Relaxed structures: MnRuNiGa

In MnRuNiGa, a fraction x of the Ru atoms was replaced by Fe. Every composition used one cell of 12 atoms with 3 of these sites, and the atoms and the lattice relaxed.

MnRuNiGa (I-4m2), spin-polarized, relaxed in r2SCAN:
{"group": "I-4m2", "cell": {"a": 4.164, "c": 5.887}, "sites": [["Ga", "2b", 0, 0, 0.5], ["Mn", "2a", 0, 0, 0], ["Ni", "2c", 0, 0.5, 0.25], ["Ru", "2d", 0, 0.5, 0.75]]}

MnRuNiGa (I-4m2), spin-polarized, relaxed in PBEsol:
{"group": "I-4m2", "cell": {"a": 4.133, "c": 5.842}, "sites": [["Ga", "2b", 0, 0, 0.5], ["Mn", "2a", 0, 0, 0], ["Ni", "2c", 0, 0.5, 0.25], ["Ru", "2d", 0, 0.5, 0.75]]}

MnRuNiGa (I-4m2), spin-polarized, relaxed in r2SCAN+rVV10:
{"group": "I-4m2", "cell": {"a": 4.15, "c": 5.867}, "sites": [["Ga", "2b", 0, 0, 0.5], ["Mn", "2a", 0, 0, 0], ["Ni", "2c", 0, 0.5, 0.25], ["Ru", "2d", 0, 0.5, 0.75]]}

MnRuNiGa (started in I-4m2), spin-polarized, relaxed in HSE06:
{"group": "Imm2", "cell": {"a": 4.196, "b": 4.196, "c": 5.93}, "sites": [["Ga", "2a", 0, 0, 0.4999], ["Mn", "2a", 0, 0, 0.9999], ["Ni", "2b", 0, 0.5, 0.75], ["Ru", "2b", 0, 0.5, 0.2502]]}

Mn3FeRu2Ni3Ga3 (Imm2), spin-polarized, relaxed in PBEsol:
{"group": "Imm2", "cell": {"a": 4.09, "b": 12.264, "c": 5.791}, "sites": [["Fe", "2b", 0, 0.5, 0.752], ["Ga", "2a", 0, 0, 0.4853], ["Ga", "4d", 0, 0.3386, 0.5078], ["Mn", "2a", 0, 0, 0.01], ["Mn", "4d", 0, 0.3365, 0.9947], ["Ni", "2b", 0, 0.5, 0.2475], ["Ni", "4d", 0, 0.1705, 0.2511], ["Ru", "4d", 0, 0.1654, 0.749]]}

Mn3FeRu2Ni3Ga3 (Imm2), spin-polarized, relaxed in r2SCAN+rVV10:
{"group": "Imm2", "cell": {"a": 4.11, "b": 12.322, "c": 5.815}, "sites": [["Fe", "2b", 0, 0.5, 0.7513], ["Ga", "2a", 0, 0, 0.4868], ["Ga", "4d", 0, 0.338, 0.507], ["Mn", "2a", 0, 0, 0.0103], ["Mn", "4d", 0, 0.3366, 0.9947], ["Ni", "2b", 0, 0.5, 0.2487], ["Ni", "4d", 0, 0.1703, 0.2506], ["Ru", "4d", 0, 0.1655, 0.7492]]}

Mn3FeRu2Ni3Ga3 (Imm2), spin-polarized, relaxed in HSE06:
{"group": "Imm2", "cell": {"a": 4.224, "b": 12.556, "c": 5.887}, "sites": [["Fe", "2b", 0, 0.5, 0.2527], ["Ga", "2a", 0, 0, 0.4991], ["Ga", "4d", 0, 0.3327, 0.4995], ["Mn", "2a", 0, 0, 0.995], ["Mn", "4d", 0, 0.3343, 0.0026], ["Ni", "2b", 0, 0.5, 0.7479], ["Ni", "4d", 0, 0.1679, 0.75], ["Ru", "4d", 0, 0.1651, 0.2506]]}

Mn3Fe2RuNi3Ga3 (Imm2), spin-polarized, relaxed in PBEsol:
{"group": "Imm2", "cell": {"a": 4.05, "b": 12.141, "c": 5.728}, "sites": [["Fe", "4d", 0, 0.3323, 0.7509], ["Ga", "2b", 0, 0.5, 0.5141], ["Ga", "4d", 0, 0.1715, 0.4931], ["Mn", "2b", 0, 0.5, 0.9905], ["Mn", "4d", 0, 0.1698, 0.0045], ["Ni", "2a", 0, 0, 0.252], ["Ni", "4d", 0, 0.3367, 0.2489], ["Ru", "2a", 0, 0, 0.7486]]}

Mn3Fe2RuNi3Ga3 (Imm2), spin-polarized, relaxed in r2SCAN+rVV10:
{"group": "Imm2", "cell": {"a": 4.072, "b": 12.203, "c": 5.756}, "sites": [["Fe", "4d", 0, 0.3323, 0.7507], ["Ga", "2b", 0, 0.5, 0.5128], ["Ga", "4d", 0, 0.1709, 0.4937], ["Mn", "2b", 0, 0.5, 0.9904], ["Mn", "4d", 0, 0.1698, 0.0047], ["Ni", "2a", 0, 0, 0.251], ["Ni", "4d", 0, 0.3366, 0.2495], ["Ru", "2a", 0, 0, 0.7485]]}

Mn3Fe2RuNi3Ga3 (Imm2), spin-polarized, relaxed in HSE06 (doubtful):
{"group": "Imm2", "cell": {"a": 4.262, "b": 12.582, "c": 5.821}, "sites": [["Fe", "4d", 0, 0.1685, 0.2531], ["Ga", "2a", 0, 0, 0.4984], ["Ga", "4d", 0, 0.3339, 0.4987], ["Mn", "2a", 0, 0, 0.004], ["Mn", "4d", 0, 0.3321, 0.9985], ["Ni", "2b", 0, 0.5, 0.7495], ["Ni", "4d", 0, 0.1647, 0.7491], ["Ru", "2b", 0, 0.5, 0.2495]]}

MnFeNiGa (Imm2), spin-polarized, relaxed in r2SCAN:
{"group": "Imm2", "cell": {"a": 4.044, "b": 4.045, "c": 5.713}, "sites": [["Fe", "2b", 0, 0.5, 0.25], ["Ga", "2a", 0, 0, 0.5], ["Mn", "2a", 0, 0, 0], ["Ni", "2b", 0, 0.5, 0.75]]}

MnFeNiGa (started in Imm2), spin-polarized, relaxed in PBEsol:
{"group": "I-4m2", "cell": {"a": 4.006, "c": 5.665}, "sites": [["Fe", "2d", 0, 0.5, 0.75], ["Ga", "2b", 0, 0, 0.5], ["Mn", "2a", 0, 0, 0], ["Ni", "2c", 0, 0.5, 0.25]]}

MnFeNiGa (Imm2), spin-polarized, relaxed in r2SCAN+rVV10:
{"group": "Imm2", "cell": {"a": 4.03, "b": 4.031, "c": 5.694}, "sites": [["Fe", "2b", 0, 0.5, 0.75], ["Ga", "2a", 0, 0, 0.5], ["Mn", "2a", 0, 0, 0], ["Ni", "2b", 0, 0.5, 0.25]]}
